LaMnGe2O7 (Cmme)

The starting structure is that of GdMnGe2O7 (Cmme), with Gd replaced by La.

Method
VASP relaxed the atoms and the lattice in PBE+U, with PBE PAW potentials (O, Mn_pv, Ge_d, La), a 520 eV cutoff, Gaussian smearing of 0.05 eV, U = 3.9 eV on Mn d and 3×3×5 k-points along the computed cell's own vectors. r2SCAN was run once at that geometry, with no U, from the same starting spins. The spins are collinear and spin–orbit coupling is left out, so no moment has an orbital part. An atom's moment is the part within a sphere round it, so the atoms' moments needn't add up to the cell's. In a test, such moments on V to Ni lay typically 0.2 to 0.4 μB from measured ordered moments. In a test, a search of spin orders like the one below ended with antiparallel spins for three in four known antiferromagnets, and with parallel ones for seven in eight ferromagnets.

Computing times, on virtual CPUs of a shared server
Method | k-points | Work | Runs | Total CPU time
PBE+U (VASP) | 3×3×5 | 1 cell of 22 atoms, relaxed | 4 | 88 min
r2SCAN (VASP) | 3×3×5 | 1 cell of 22 atoms, fixed geometry | 1 | 46 min
A total includes any relaxation, mostly from another method's geometry, and further runs for band edges, spin states, other properties or references, whose cells and meshes can differ.

The PBE+U formation energy is against the pure elements, each relaxed by the same method but with no U on Mn. It includes the fitted corrections of Wang et al. (2021) that the Materials Project uses: −0.687 eV for each O and −1.668 eV for each Mn. In a test on known compounds, such values lay typically 0.05 eV per atom from measured enthalpies, and over 0.18 in one case of ten. It doesn't show whether the crystal is stable against other compounds.

Structure
The crystal is orthorhombic (Cmme). Its 22-atom cell in JSON:
{"lattice_angstrom": [[4.07, -7.1041, 0.0], [4.07, 7.1041, 0.0], [0.0, 0.0, 4.7871]], "species": ["O", "O", "O", "O", "O", "O", "O", "O", "O", "O", "O", "O", "O", "O", "Mn", "Mn", "Ge", "Ge", "Ge", "Ge", "La", "La"], "fractional": [[0.25, 0.75, 0.3094], [0.75, 0.25, 0.6906], [0.319, 0.0207, 0.7588], [0.181, 0.4793, 0.7588], [0.4793, 0.181, 0.2412], [0.0207, 0.319, 0.2412], [0.447, 0.553, 0.2694], [0.053, 0.947, 0.2694], [0.947, 0.053, 0.7306], [0.553, 0.447, 0.7306], [0.5207, 0.819, 0.7588], [0.9793, 0.681, 0.7588], [0.681, 0.9793, 0.2412], [0.819, 0.5207, 0.2412], [0.0, 0.5, 0.0], [0.5, 0.0, 0.0], [0.1424, 0.8576, 0.5207], [0.3576, 0.6424, 0.5207], [0.6424, 0.3576, 0.4793], [0.8576, 0.1424, 0.4793], [0.75, 0.75, 0.0], [0.25, 0.25, 0.0]]}

Spin moments in μB, in the same order of atoms:
PBE+U: 0.00 0.00 0.02 −0.02 0.02 −0.02 0.00 0.00 0.00 0.00 0.02 −0.02 0.02 −0.02 3.86 −3.86 0.00 0.00 0.00 0.00 0.00 0.00
r2SCAN: 0.00 0.00 0.00 0.00 0.00 0.00 0.00 0.00 0.00 0.00 0.00 0.00 0.00 0.00 3.74 −3.74 0.00 0.00 0.00 0.00 0.00 0.00

Results
Net spin moment of the 22-atom cell: PBE+U gives 0.00 μB, r2SCAN gives 0.00 μB
Formation energy: PBE+U gives −2.538 eV/atom
Volume: PBE+U gives 12.58 Å³ per atom

In PBE+U the state given has antiparallel spins that cancel, and a gap at the computed k-points. Its spins started with sizes of 5 μB on Mn. The crystal was first relaxed from a start with parallel spins, and one other pattern of signs was then tried at that geometry. That lay 5 meV per atom of Mn below the first state, so it was relaxed in its turn and is the one given. The first had parallel spins, with a net moment of 8.00 μB for this cell. So small a difference leaves the true order open. The relaxation kept the symmetry of the atoms and their starting spins. Any distortions of under 0.02 Å were then averaged out.